Relaxed structures: TeO2

In TeO2, one Te atom in 8 was replaced by Sc or Se. All runs used one cell of 24 atoms, in which the atoms and the lattice relaxed.

Sc substituting for Te in TeO2 (C2/c), 1 in 8, relaxed in r2SCAN+rVV10:
24
Lattice="1.1345 4.9752 -5.2154 -1.1345 4.9752 5.2154 5.7428 0 5.0469" pbc="T T T"
Te 0.851 4.061 -3.912
O 1.718 4.601 -1.987
Te 0.386 5.832 -1.265
O 2.507 6.933 -0.676
O 0.89 0.404 0.558
O 4.253 3.104 0.61
O 0.986 5.371 0.686
Te 3.083 1.68 1.02
Te -0.284 4.047 1.304
Te 3.227 6.655 1.419
O 2.057 8.079 1.829
O 1.809 2.823 1.941
O 5.42 5.379 1.881
O 3.803 1.958 3.115
O 3.95 7.099 3.17
O 0.287 4.47 3.271
Te 2.588 3.241 3.827
Sc 2.588 8.497 3.827
O 4.889 4.47 4.383
O 4.592 9.576 4.427
O 1.225 7.099 4.485
O 3.367 2.823 5.714
O 4.19 5.371 6.968
Te 4.789 5.832 8.92

Sc substituting for Te in TeO2 (C2/c), 1 in 8, relaxed in rVV10:
24
Lattice="1.1714 5.2546 -5.3813 -1.1714 5.2546 5.3813 5.6161 0 5.1393" pbc="T T T"
Te 0.879 4.294 -4.036
O 1.778 4.837 -2.035
Te 0.407 6.113 -1.322
O 2.435 7.371 -0.734
O 0.903 0.39 0.578
O 4.225 3.252 0.563
O 1 5.704 0.706
Te 3.027 1.812 1.029
Te -0.293 4.345 1.345
Te 3.175 7.067 1.42
O 5.299 5.645 1.87
O 1.977 8.507 1.886
O 1.729 2.998 1.961
O 3.767 2.117 3.183
O 3.905 7.489 3.226
O 0.281 4.733 3.375
Te 2.515 3.412 3.915
Sc 2.515 8.899 3.915
O 4.749 4.733 4.455
O 4.424 10.091 4.483
O 1.125 7.489 4.604
O 3.301 2.998 5.869
O 4.031 5.704 7.124
Te 4.623 6.113 9.152

Se substituting for Te in TeO2 (C2/c), 1 in 8, relaxed in r2SCAN+rVV10:
24
Lattice="1.0079 4.9338 -5.1238 -1.0079 4.9338 5.1238 6.2084 0 5.1821" pbc="T T T"
Te 0.756 4.093 -3.843
O 1.518 4.597 -1.972
O 2.574 7.063 -0.576
O 1.031 0.417 0.597
O 4.621 2.821 0.571
O 1.006 5.344 0.601
Te -0.252 4.064 1.281
Te 3.315 6.509 1.259
Te 3.397 1.575 1.362
O 2.123 2.877 1.982
O 5.681 5.351 2.023
O 2.091 7.754 2.049
O 4.138 2.129 3.197
O 0.503 4.545 3.16
O 4.054 6.942 3.244
Te -0.747 5.836 3.847
Te 2.852 3.398 3.872
Te 6.451 5.836 3.897
Se 2.852 8.02 3.872
O 1.65 6.942 4.5
O 5.201 4.545 4.584
O 5.194 9.531 4.592
O 3.581 2.877 5.762
O 4.698 5.344 7.143

Se substituting for Te in TeO2 (C2/c), 1 in 8, relaxed in rVV10:
24
Lattice="1.0483 5.0766 -5.2773 -1.0483 5.0766 5.2773 6.1182 0 5.2708" pbc="T T T"
Te 0.786 4.217 -3.958
O 1.561 4.715 -2.025
O 2.538 7.26 -0.631
O 1.041 0.436 0.621
O 4.607 2.922 0.568
O 1.021 5.504 0.627
Te -0.262 4.187 1.319
Te 3.28 6.716 1.261
Te 3.363 1.639 1.371
O 2.062 2.975 2.005
O 5.601 5.513 2.011
O 2.035 7.999 2.064
O 4.105 2.184 3.263
O 0.488 4.657 3.264
O 4.022 7.137 3.318
Te 6.38 5.985 3.946
Te 2.797 3.493 3.955
Te -0.786 5.985 3.964
Se 2.797 8.247 3.955
O 5.106 4.657 4.646
O 1.572 7.137 4.591
O 5.082 9.792 4.657
O 3.532 2.975 5.904
O 4.573 5.504 7.282
